Relaxed structures: GaS

In GaS, one S atom in 16 was replaced by Si, Ge or Sb. All runs used one cell of 32 atoms, in which the atoms and the lattice relaxed.

Si substituting for S in GaS (P63/mmc), 1 in 16, relaxed in r2SCAN+D3(BJ):
{"group": "P3m1", "cell": {"a": 7.258, "c": 15.007}, "sites": [["Ga", "1b", "1/3", "2/3", 0.1651], ["Ga", "1b", "1/3", "2/3", 0.327], ["Ga", "1b", "1/3", "2/3", 0.6744], ["Ga", "1b", "1/3", "2/3", 0.838], ["Ga", "3d", 0.3329, 0.1665, 0.6724], ["Ga", "3d", 0.3335, 0.1668, 0.8345], ["Ga", "3d", 0.3353, 0.1677, 0.3254], ["Ga", "3d", 0.3418, 0.1709, 0.1613], ["S", "1a", 0, 0, 0.3942], ["S", "1c", "2/3", "1/3", 0.6036], ["S", "1c", "2/3", "1/3", 0.9033], ["S", "3d", 0.0002, 0.5001, 0.3965], ["S", "3d", 0.0004, 0.5002, 0.0958], ["S", "3d", 0.1648, 0.3296, 0.9056], ["S", "3d", 0.1673, 0.3347, 0.6038], ["Si", "1a", 0, 0, 0.1082]]}

Si substituting for S in GaS (P63/mmc), 1 in 16, relaxed in rVV10:
{"group": "P3m1", "cell": {"a": 7.408, "c": 14.962}, "sites": [["Ga", "1b", "1/3", "2/3", 0.1655], ["Ga", "1b", "1/3", "2/3", 0.3306], ["Ga", "1b", "1/3", "2/3", 0.6718], ["Ga", "1b", "1/3", "2/3", 0.8391], ["Ga", "3d", 0.3331, 0.1666, 0.6697], ["Ga", "3d", 0.3338, 0.1669, 0.8352], ["Ga", "3d", 0.3341, 0.167, 0.3279], ["Ga", "3d", 0.3369, 0.1684, 0.1598], ["S", "1a", 0, 0, 0.3994], ["S", "1c", "2/3", "1/3", 0.5994], ["S", "1c", "2/3", "1/3", 0.9057], ["S", "3d", 0.0004, 0.5002, 0.0949], ["S", "3d", 0.1644, 0.3288, 0.9079], ["S", "3d", 0.1674, 0.3347, 0.5998], ["S", "3d", 0.5001, 0.0003, 0.4007], ["Si", "1a", 0, 0, 0.101]]}

Si substituting for S in GaS (P63/mmc), 1 in 16, relaxed in r2SCAN+D3(BJ)-ATM:
{"group": "P3m1", "cell": {"a": 7.263, "c": 15.12}, "sites": [["Ga", "1b", "1/3", "2/3", 0.1656], ["Ga", "1b", "1/3", "2/3", 0.3265], ["Ga", "1b", "1/3", "2/3", 0.6748], ["Ga", "1b", "1/3", "2/3", 0.8372], ["Ga", "3d", 0.333, 0.1665, 0.6729], ["Ga", "3d", 0.3335, 0.1667, 0.8339], ["Ga", "3d", 0.3355, 0.1677, 0.325], ["Ga", "3d", 0.3424, 0.1712, 0.1619], ["S", "1a", 0, 0, 0.3931], ["S", "1c", "2/3", "1/3", 0.6046], ["S", "1c", "2/3", "1/3", 0.9023], ["S", "3d", 0.0003, 0.5002, 0.3955], ["S", "3d", 0.0005, 0.5003, 0.0967], ["S", "3d", 0.1649, 0.3298, 0.9045], ["S", "3d", 0.1673, 0.3346, 0.6048], ["Si", "1a", 0, 0, 0.1102]]}

Ge substituting for S in GaS (P63/mmc), 1 in 16, relaxed in r2SCAN+D3(BJ):
{"group": "P3m1", "cell": {"a": 7.266, "c": 15.037}, "sites": [["Ga", "1b", "1/3", "2/3", 0.1654], ["Ga", "1b", "1/3", "2/3", 0.3272], ["Ga", "1b", "1/3", "2/3", 0.6742], ["Ga", "1b", "1/3", "2/3", 0.8374], ["Ga", "3d", 0.333, 0.1665, 0.6722], ["Ga", "3d", 0.3335, 0.1667, 0.8339], ["Ga", "3d", 0.3361, 0.1681, 0.3259], ["Ga", "3d", 0.3465, 0.1732, 0.1623], ["Ge", "1a", 0, 0, 0.1092], ["S", "1a", 0, 0, 0.3938], ["S", "1c", "2/3", "1/3", 0.6036], ["S", "1c", "2/3", "1/3", 0.9025], ["S", "3d", 0.0006, 0.5003, 0.3968], ["S", "3d", 0.0007, 0.5004, 0.0959], ["S", "3d", 0.1648, 0.3297, 0.9048], ["S", "3d", 0.1673, 0.3347, 0.6038]]}

Ge substituting for S in GaS (P63/mmc), 1 in 16, relaxed in rVV10:
{"group": "P3m1", "cell": {"a": 7.418, "c": 14.979}, "sites": [["Ga", "1b", "1/3", "2/3", 0.1658], ["Ga", "1b", "1/3", "2/3", 0.331], ["Ga", "1b", "1/3", "2/3", 0.6715], ["Ga", "1b", "1/3", "2/3", 0.8387], ["Ga", "3d", 0.3331, 0.1665, 0.6695], ["Ga", "3d", 0.3338, 0.1669, 0.8348], ["Ga", "3d", 0.3345, 0.1672, 0.3286], ["Ga", "3d", 0.3401, 0.1701, 0.1608], ["Ge", "1a", 0, 0, 0.0971], ["S", "1a", 0, 0, 0.3994], ["S", "1c", "2/3", "1/3", 0.5995], ["S", "1c", "2/3", "1/3", 0.9052], ["S", "3d", 0.0002, 0.5001, 0.4012], ["S", "3d", 0.0006, 0.5003, 0.0951], ["S", "3d", 0.1644, 0.3288, 0.9074], ["S", "3d", 0.1673, 0.3346, 0.5998]]}

Ge substituting for S in GaS (P63/mmc), 1 in 16, relaxed in r2SCAN+D3(BJ)-ATM:
{"group": "P3m1", "cell": {"a": 7.272, "c": 15.134}, "sites": [["Ga", "1b", "1/3", "2/3", 0.1657], ["Ga", "1b", "1/3", "2/3", 0.3266], ["Ga", "1b", "1/3", "2/3", 0.6746], ["Ga", "1b", "1/3", "2/3", 0.8368], ["Ga", "3d", 0.333, 0.1665, 0.6727], ["Ga", "3d", 0.3335, 0.1667, 0.8336], ["Ga", "3d", 0.3363, 0.1681, 0.3255], ["Ga", "3d", 0.3469, 0.1735, 0.1627], ["Ge", "1a", 0, 0, 0.1107], ["S", "1a", 0, 0, 0.3928], ["S", "1c", "2/3", "1/3", 0.6046], ["S", "1c", "2/3", "1/3", 0.9018], ["S", "3d", 0.0006, 0.5003, 0.0965], ["S", "3d", 0.0007, 0.5004, 0.3959], ["S", "3d", 0.165, 0.3299, 0.9039], ["S", "3d", 0.1673, 0.3346, 0.6048]]}

Sb substituting for S in GaS (P63/mmc), 1 in 16, spin-polarized, relaxed in r2SCAN+D3(BJ):
{"group": "P3m1", "cell": {"a": 7.209, "c": 15.638}, "sites": [["Ga", "1b", "1/3", "2/3", 0.1782], ["Ga", "1b", "1/3", "2/3", 0.3342], ["Ga", "1b", "1/3", "2/3", 0.6661], ["Ga", "1b", "1/3", "2/3", 0.8215], ["Ga", "3d", 0.3294, 0.1647, 0.1787], ["Ga", "3d", 0.3337, 0.1669, 0.6677], ["Ga", "3d", 0.334, 0.167, 0.3344], ["Ga", "3d", 0.3346, 0.1673, 0.8237], ["S", "1a", 0, 0, 0.402], ["S", "1c", "2/3", "1/3", 0.6003], ["S", "1c", "2/3", "1/3", 0.8924], ["S", "3d", 0.0007, 0.5003, 0.4024], ["S", "3d", 0.1662, 0.3324, 0.6002], ["S", "3d", 0.1677, 0.3354, 0.89], ["S", "3d", 0.5006, 0.0013, 0.1126], ["Sb", "1a", 0, 0, 0.0763]]}

Sb substituting for S in GaS (P63/mmc), 1 in 16, spin-polarized, relaxed in rVV10:
{"group": "P3m1", "cell": {"a": 7.369, "c": 15.531}, "sites": [["Ga", "1b", "1/3", "2/3", 0.1762], ["Ga", "1b", "1/3", "2/3", 0.3363], ["Ga", "1b", "1/3", "2/3", 0.6639], ["Ga", "1b", "1/3", "2/3", 0.8233], ["Ga", "3d", 0.3284, 0.1642, 0.1764], ["Ga", "3d", 0.3337, 0.1668, 0.6657], ["Ga", "3d", 0.3341, 0.1671, 0.3363], ["Ga", "3d", 0.3348, 0.1674, 0.8258], ["S", "1a", 0, 0, 0.4055], ["S", "1c", "2/3", "1/3", 0.597], ["S", "1c", "2/3", "1/3", 0.8963], ["S", "3d", 0.0008, 0.5004, 0.4061], ["S", "3d", 0.1661, 0.3323, 0.5967], ["S", "3d", 0.1678, 0.3356, 0.8935], ["S", "3d", 0.5006, 0.0013, 0.1094], ["Sb", "1a", 0, 0, 0.0719]]}

Sb substituting for S in GaS (P63/mmc), 1 in 16, spin-polarized, relaxed in r2SCAN+D3(BJ)-ATM:
{"group": "P3m1", "cell": {"a": 7.216, "c": 15.743}, "sites": [["Ga", "1b", "1/3", "2/3", 0.1788], ["Ga", "1b", "1/3", "2/3", 0.3339], ["Ga", "1b", "1/3", "2/3", 0.6666], ["Ga", "1b", "1/3", "2/3", 0.8211], ["Ga", "3d", 0.3291, 0.1646, 0.1792], ["Ga", "3d", 0.3337, 0.1668, 0.668], ["Ga", "3d", 0.3338, 0.1669, 0.3341], ["Ga", "3d", 0.3345, 0.1672, 0.8231], ["S", "1a", 0, 0, 0.4013], ["S", "1c", "2/3", "1/3", 0.6011], ["S", "1c", "2/3", "1/3", 0.8912], ["S", "3d", 0.0006, 0.5003, 0.4015], ["S", "3d", 0.1663, 0.3325, 0.601], ["S", "3d", 0.1676, 0.3352, 0.889], ["S", "3d", 0.5006, 0.0012, 0.1137], ["Sb", "1a", 0, 0, 0.0772]]}
